Crystal record: CaZnO2 (R3m)

This crystal was built from MgZnO2 (R3m; itself made from ZnO by substitution) by replacing Mg by Ca.

Method
We optimised the atoms and lattice with plane-wave PBEsol in VASP, keeping the symmetry. We then ran the hybrid HSE06@PBE (GPAW) and r2SCAN (VASP) on the result. For comparison we relaxed it with the machine-learned potential MACE-MPA-0.

Computing times, on virtual CPUs of a shared server
Method | k-points | One run
PBEsol (VASP) | 12×12×12 | not given
r2SCAN (VASP) | 12×12×12 | not given
HSE06@PBE (GPAW) | 7×7×7 | 9.8 min on 6 CPUs
MACE-MPA-0 | n/a | under 1 s on 1 CPU
One run is the wall time to compute the 4-atom cell from scratch, at fixed geometry with those k-points, plus any analysis of its bands, orbitals and charges, which differs between methods.

Structure
data_CaZnO2
_symmetry_space_group_name_H-M 'R3m'
_symmetry_Int_Tables_number 160
_cell_length_a 3.447
_cell_length_b 3.447
_cell_length_c 16.873
_cell_angle_alpha 90
_cell_angle_beta 90
_cell_angle_gamma 120
loop_
_atom_site_label
_atom_site_fract_x
_atom_site_fract_y
_atom_site_fract_z
O1 0 0 0.6165
O2 0 0 0.133
Ca1 0 0 0.999
Zn1 0 0 0.5016

Ca has 4 O at 2.16 to 2.26 Å; Zn has 4 O at 1.94 to 2.08 Å.

Properties
Property | Method and value
Band gap (eV) | PBEsol gives 1.53, HSE06@PBE gives 3.20, r2SCAN gives 2.02
Formation energy (eV/atom) | PBEsol gives −2.089, MACE-MPA-0 gives −2.173
Volume per atom (Å³) | PBEsol gives 14.47, MACE-MPA-0 gives 15.21
Bulk modulus (GPa) | MACE-MPA-0 gives 88
Highest TO phonon at Γ (cm⁻¹) | PBEsol gives 536, MACE-MPA-0 gives 481

In PBEsol the gap is indirect; the valence edge is mainly O p and Zn d; the conduction edge is mainly Zn s and O s.

Stability
At 0 K, PBEsol finds no imaginary vibration at the zone centre.